HfTiVN4 (Cmc21)

This crystal was derived from ZrTi2N4 (Cmcm) by replacing 50% of the Ti by V in an ordered pattern, then replacing Zr by Hf.

Our DFT code relaxed the cell in r2SCAN, with our DFT code's soft PAW datasets, plane waves to 500 eV, Gaussian smearing of 0.1 eV. A copy was also relaxed with the hybrid HSE06 (our DFT code) and PBEsol (our DFT code).

Computing times, on virtual CPUs of a shared AMD EPYC server
Method | k-points | One run
r2SCAN (our DFT code) | 11×11×3 | 2.1 min on 1 CPU
r2SCAN (GPAW) | 11×11×3 | not given
PBEsol (our DFT code) | 11×11×3 | 1.7 min on 1 CPU
TM (VASP) | 11×11×3 | not given
r2SCAN+SOC (our DFT code) | 11×11×3 | 2.2 min on 4 CPUs
HISS (our DFT code) | 10×10×3 | 90 s on 8 CPUs
HSE06 (our DFT code) | 10×10×3 | 76 s on 8 CPUs
PBEsol+DMFT (w2dynamics) | 12×12×4 | not given
One run is the wall time to compute the 14-atom cell from scratch, at fixed geometry with those k-points, plus any analysis of its bands, orbitals and charges, which differs between methods. DMFT's k-points and times are for primitive cells, which can have fewer atoms, and one run covers its bands and all the iterations of its loop.

HSE06 tends to make a metal's bands too wide and its moments too large, so a GGA is often nearer to measurement. The density of states is a broadened average over interpolated bands, and can be 20% or more from the value at the Fermi level itself. The k-mesh alone can make changes of about 3% in the density of states, so its trend here is hardly resolved.

data_HfTiVN4
_symmetry_space_group_name_H-M 'Cmc21'
_symmetry_Int_Tables_number 36
_cell_length_a 2.932
_cell_length_b 9.614
_cell_length_c 9.929
_cell_angle_alpha 90
_cell_angle_beta 90
_cell_angle_gamma 90
loop_
_atom_site_label
_atom_site_fract_x
_atom_site_fract_y
_atom_site_fract_z
N1 0 0.0064 0.9945
N2 0 0.5445 0.2566
N3 0 0.2631 0.3847
N4 0 0.2772 0.1212
V1 0 0.6163 0.4236
Ti1 0 0.6385 0.0615
Hf1 0 0.1241 0.758

Property | Method and value
Formation energy (eV/atom) | r2SCAN gives −1.531, HSE06 gives −1.409, PBEsol gives −1.456
Volume per atom (Å³) | r2SCAN gives 10.00, HSE06 gives 9.92, PBEsol gives 9.78
Density of states within 0.4 eV of E_F (states/eV per atom) | r2SCAN gives 0.29, HSE06 gives 0.10, PBEsol gives 0.31
Highest phonon at Γ (cm⁻¹) | PBEsol gives 735

It has no band gap in r2SCAN, and the states at the Fermi level are mainly V d. It has none in HISS or HSE06 either. The tight-binding model GFN1-xTB disagrees on the volume per atom, giving 8.71 Å³. Dynamical mean-field theory (PBEsol+DMFT in w2dynamics; U = 5.8 eV and J = 0.64 eV on V d; a static U of 6 eV on N p) describes the paramagnet at 600 K. Such results depend on U and J, and some true Mott insulators stay metals. The paramagnet is a Fermi liquid. It has a mass enhancement of 1.2 and no large unscreened d moment.

At 0 K, PBEsol finds no imaginary vibration at the zone centre.